Relaxed structures: Au

In pure Au, a fraction x of the Au atoms was replaced by Ag. Every composition used one cell of 8 atoms, and the atoms and the lattice relaxed.

Au (P63/mmc), relaxed in optB88-vdW (VASP):
{"group": "P6_3/mmc", "cell": {"a": 2.914, "c": 4.907}, "sites": [["Au", "2d", "1/3", "2/3", 0.75]]}

Au (P63/mmc), relaxed in mBEEF (VASP):
{"group": "P6_3/mmc", "cell": {"a": 2.843, "c": 4.863}, "sites": [["Au", "2d", "1/3", "2/3", 0.75]]}

Au (P63/mmc), relaxed in r2SCAN+SOC (our DFT code):
{"group": "P6_3/mmc", "cell": {"a": 2.875, "c": 4.862}, "sites": [["Au", "2d", "1/3", "2/3", 0.75]]}

Au (P63/mmc), relaxed in HSEsol (our DFT code):
{"group": "P6_3/mmc", "cell": {"a": 2.877, "c": 4.749}, "sites": [["Au", "2d", "1/3", "2/3", 0.75]]}

Ag3Au5 (Amm2), relaxed in PBEsol (our DFT code):
{"group": "Amm2", "cell": {"a": 4.768, "b": 5.664, "c": 9.997}, "sites": [["Ag", "2a", 0, 0, 0.3323], ["Ag", "2b", 0.5, 0, 0.1676], ["Ag", "2b", 0.5, 0, 0.6676], ["Au", "2a", 0, 0, 0.832], ["Au", "4d", 0, 0.2499, 0.0829], ["Au", "4e", 0.5, 0.2495, 0.4174]]}

Ag3Au5 (Amm2), relaxed in r2SCAN+SOC (our DFT code):
{"group": "Amm2", "cell": {"a": 4.818, "b": 5.698, "c": 10.095}, "sites": [["Ag", "2a", 0, 0, 0.332], ["Ag", "2b", 0.5, 0, 0.1679], ["Ag", "2b", 0.5, 0, 0.6679], ["Au", "2a", 0, 0, 0.8318], ["Au", "4d", 0, 0.25, 0.0825], ["Au", "4e", 0.5, 0.2497, 0.4177]]}

Ag3Au5 (Amm2), relaxed in HSE06 (our DFT code):
{"group": "Amm2", "cell": {"a": 4.801, "b": 5.743, "c": 10.217}, "sites": [["Ag", "2a", 0, 0, 0.332], ["Ag", "2b", 0.5, 0, 0.1679], ["Ag", "2b", 0.5, 0, 0.6683], ["Au", "2a", 0, 0, 0.8315], ["Au", "4d", 0, 0.2499, 0.082], ["Au", "4e", 0.5, 0.2497, 0.4182]]}

AgAu (Pmma), relaxed in optB88-vdW (VASP):
{"group": "Pmma", "cell": {"a": 4.849, "b": 2.881, "c": 5.096}, "sites": [["Ag", "2e", 0.25, 0, 0.1654], ["Au", "2f", 0.25, 0.5, 0.6673]]}

AgAu (Pmma), relaxed in mBEEF (VASP):
{"group": "Pmma", "cell": {"a": 4.806, "b": 2.829, "c": 5.061}, "sites": [["Ag", "2e", 0.25, 0, 0.1638], ["Au", "2f", 0.25, 0.5, 0.6635]]}

AgAu (Pmma), relaxed in HSEsol (our DFT code):
{"group": "Pmma", "cell": {"a": 4.733, "b": 2.825, "c": 5.05}, "sites": [["Ag", "2e", 0.25, 0, 0.1631], ["Au", "2f", 0.25, 0.5, 0.6634]]}

AgAu (Pmma), relaxed in HSE06 (our DFT code):
{"group": "Pmma", "cell": {"a": 4.802, "b": 2.863, "c": 5.124}, "sites": [["Ag", "2e", 0.25, 0, 0.1631], ["Au", "2f", 0.25, 0.5, 0.6631]]}

Ag3Au (P63/mmc), relaxed in r2SCAN+SOC (our DFT code):
{"group": "P6_3/mmc", "cell": {"a": 5.793, "c": 4.763}, "sites": [["Ag", "6h", 0.1667, 0.3333, 0.25], ["Au", "2d", "1/3", "2/3", 0.75]]}

Ag3Au (P63/mmc), relaxed in HSE06 (our DFT code):
{"group": "P6_3/mmc", "cell": {"a": 5.853, "c": 4.774}, "sites": [["Ag", "6h", 0.1667, 0.3334, 0.25], ["Au", "2d", "1/3", "2/3", 0.75]]}
